Relaxed structures: AgInSe2

In AgInSe2, every Se atom was replaced by S or Te. Each began in the structure of AgInSe2, and the atoms and the lattice relaxed within its symmetry.

AgInSe2 (P3m1), relaxed in OFR2 (VASP):
{"group": "P3m1", "cell": {"a": 4.288, "c": 6.954}, "sites": [["Ag", "1a", 0, 0, 0.9983], ["In", "1b", "1/3", "2/3", 0.4487], ["Se", "1a", 0, 0, 0.6072], ["Se", "1b", "1/3", "2/3", 0.0865]]}

AgInS2 (P3m1), relaxed in r2SCAN (our DFT code):
{"group": "P3m1", "cell": {"a": 4.112, "c": 6.793}, "sites": [["Ag", "1a", 0, 0, 0.988], ["In", "1b", "1/3", "2/3", 0.45], ["S", "1a", 0, 0, 0.6029], ["S", "1b", "1/3", "2/3", 0.0998]]}

AgInS2 (P3m1), relaxed in OFR2 (VASP):
{"group": "P3m1", "cell": {"a": 4.097, "c": 6.705}, "sites": [["Ag", "1a", 0, 0, 0.992], ["In", "1b", "1/3", "2/3", 0.4501], ["S", "1a", 0, 0, 0.6046], ["S", "1b", "1/3", "2/3", 0.094]]}

AgInTe2 (P3m1), relaxed in r2SCAN (our DFT code):
{"group": "P3m1", "cell": {"a": 4.604, "c": 7.495}, "sites": [["Ag", "1a", 0, 0, 0.0002], ["In", "1b", "1/3", "2/3", 0.4466], ["Te", "1a", 0, 0, 0.6108], ["Te", "1b", "1/3", "2/3", 0.083]]}

AgInTe2 (P3m1), relaxed in OFR2 (VASP):
{"group": "P3m1", "cell": {"a": 4.558, "c": 7.403}, "sites": [["Ag", "1a", 0, 0, 0.9997], ["In", "1b", "1/3", "2/3", 0.4471], ["Te", "1a", 0, 0, 0.6135], ["Te", "1b", "1/3", "2/3", 0.0803]]}

AgInS2 (P3m1), held on the lattice of AgInSe2, relaxed in r2SCAN (our DFT code) (doubtful: a control may not isolate what it is meant to, or may not be quite as described):
{"group": "P3m1", "cell": {"a": 4.317, "c": 7.042}, "sites": [["Ag", "1a", 0, 0, 0.0333], ["In", "1b", "1/3", "2/3", 0.4403], ["S", "1a", 0, 0, 0.573], ["S", "1b", "1/3", "2/3", 0.0941]]}

AgInS2 (P3m1), held on the lattice of AgInSe2, relaxed in OFR2 (VASP) (doubtful: a control may not isolate what it is meant to, or may not be quite as described):
{"group": "P3m1", "cell": {"a": 4.288, "c": 6.951}, "sites": [["Ag", "1a", 0, 0, 0.0303], ["In", "1b", "1/3", "2/3", 0.4416], ["S", "1a", 0, 0, 0.5788], ["S", "1b", "1/3", "2/3", 0.09]]}
